Relaxed structures: Pu3Al

In Pu3Al, every Pu atom was replaced by Sc, Y or Gd. Each began in the structure of Pu3Al, and the atoms and the lattice relaxed within its symmetry.

Sc3Al (Pm-3m), relaxed in PBEsol:
{"group": "Pm-3m", "cell": {"a": 4.375}, "sites": [["Al", "1a", 0, 0, 0], ["Sc", "3c", 0, 0.5, 0.5]]}

Gd3Al (P4mm), spin-polarized, not the ground state, relaxed in PBEsol:
{"group": "P4mm", "cell": {"a": 4.717, "c": 4.708}, "sites": [["Al", "1a", 0, 0, 0.0013], ["Gd", "1b", 0.5, 0.5, 0.9956], ["Gd", "2c", 0, 0.5, 0.5015]]}

Sc3Al (P4/mmm), held on the lattice of Pu3Al, relaxed in PBEsol:
{"group": "P4/mmm", "cell": {"a": 4.561, "c": 3.757}, "sites": [["Al", "1a", 0, 0, 0], ["Sc", "1c", 0.5, 0.5, 0], ["Sc", "2e", 0, 0.5, 0.5]]}
